CdPb3SSe3 (P4mm)

CdPb3SSe3 was derived from MgPb3SSe3 (P4mm; itself made from Pb4SSe3 by substitution) by replacing Mg by Cd.

VASP relaxed the cell in r2SCAN, with PBE PAW potentials (S, Se, Cd, Pb_d), a 450 eV cutoff, Gaussian smearing of 0.02 eV. That geometry also served for evGW0@r2SCAN (VASP). A copy was also relaxed with PBEsol (VASP) and the machine-learned potential PET-OMAD-S.

Computing times, on virtual CPUs of a shared Intel Xeon server
Method | k-points | One run
r2SCAN (VASP) | 6×6×2 | not given
r2SCAN (GPAW) | 6×6×2 | 4.5 min on 8 CPUs
PBEsol (VASP) | 6×6×2 | not given
HSE06 (VASP) | 4×4×1 | not given
evGW0@r2SCAN (VASP) | 4×4×1 | not given
PET-OMAD-S | n/a | under 1 s on 1 CPU
One run is the wall time to compute the 8-atom cell from scratch, at fixed geometry with those k-points, plus any analysis of its bands, orbitals and charges, which differs between methods.

A machine-learned potential finds that this structure, once disturbed, distorts and gains at least 7 meV per atom. The evGW0@r2SCAN gap is rough, as its basis and k-mesh aren't fully converged. Spin-orbit coupling is left out of the properties listed below, though the crystal holds Pb. The formation energy's elemental references include the S8 molecule.

The crystal is tetragonal (P4mm). Its primitive cell in extended XYZ format, in Å:
8
Lattice="0 3.0184 -3.0184 0 3.0184 3.0184 12.0201 0 0" pbc="T T T"
Cd 8.939 0 0
S 6.224 0 0
Se 3.018 3.018 0
Se 11.812 0 0
Se 9.01 3.018 0
Pb 3.047 0 0
Pb 11.938 3.018 0
Pb 6.113 3.018 0

Cd has 1 S at 2.71 and 5 Se at 2.87 to 3.02 Å.

Property | Method and value
Band gap (eV) | r2SCAN gives 0.14, evGW0@r2SCAN gives 0.77, PBEsol gives 0.00
Formation energy (eV/atom) | r2SCAN gives −0.636, PBEsol gives −0.490, PET-OMAD-S gives −0.493
Volume per atom (Å³) | r2SCAN gives 27.38, PBEsol gives 26.34, PET-OMAD-S gives 26.33

mBJ in the program VASP has no result, as it failed a test of convergence.

At 0 K, PET-OMAD-S finds a vibration that is very soft or unstable.